Computed properties of Cd4Hg2S3TeSe2 (Cm)

This crystal was derived from Cd4Hg2S3Te3 (Cm; itself made from CdS by substitution) by replacing 66.7% of the Te by Se in an ordered pattern.

Structure relaxed by r2SCAN in our DFT code. Also run on that structure: the hybrid HSE06 (VASP). Relaxed separately: PBEsol (our DFT code).

Computing times, on virtual CPUs of a shared AMD EPYC server
Method | k-points | One run
r2SCAN (our DFT code) | 6×4×6 | 2.2 min on 2 CPUs
PBEsol (our DFT code) | 6×4×6 | 2.9 min on 1 CPU
HSE06 (VASP) | 3×2×3 | not given
One run is the wall time to compute the 12-atom cell from scratch, at fixed geometry with those k-points, plus any analysis of its bands, orbitals and charges, which differs between methods.

Spin-orbit coupling is left out of the properties listed below, though the crystal holds Hg and Te. The formation energy's elemental references include the S8 molecule.

The crystal is monoclinic, Cm (No. 8), with a = 22.337 Å, b = 4.314 Å, c = 7.036 Å, β = 90.1°. Its sites are S 2a (0.4445, 0, 0.884), 2a (0.8946, 0, 0.381), 2a (0.1065, 0, 0.877); Cd 2a (0.7881, 0, 0.496), 2a (0.2181, 0, 0.968), 2a (0.1047, 0, 0.515), 2a (0.5544, 0, 0.993); Se 2a (0.7808, 0, 0.871), 2a (0.5525, 0, 0.374); Te 2a (0.2211, 0, 0.368); Hg 2a (0.4421, 0, 0.519), 2a (0.8926, 0, 0.014).

Property | Method and value
Band gap (eV) | r2SCAN gives 0.24, HSE06 gives 0.72, PBEsol gives 0.00
Formation energy (eV/atom) | r2SCAN gives −0.549, PBEsol gives −0.414
Volume per atom (Å³) | r2SCAN gives 28.25, PBEsol gives 27.48
Bulk modulus (GPa) | PBEsol gives 53
Shear modulus (GPa) | PBEsol gives 15

The r2SCAN gap is so narrow that the bands may be crossed or inverted.

At 0 K, r2SCAN finds no imaginary vibration at the zone centre. Its r2SCAN energy of mixing from Cd4Hg2S3Te3 and Cd4Hg2S3Se3 in the Cm structure is +9 meV/atom.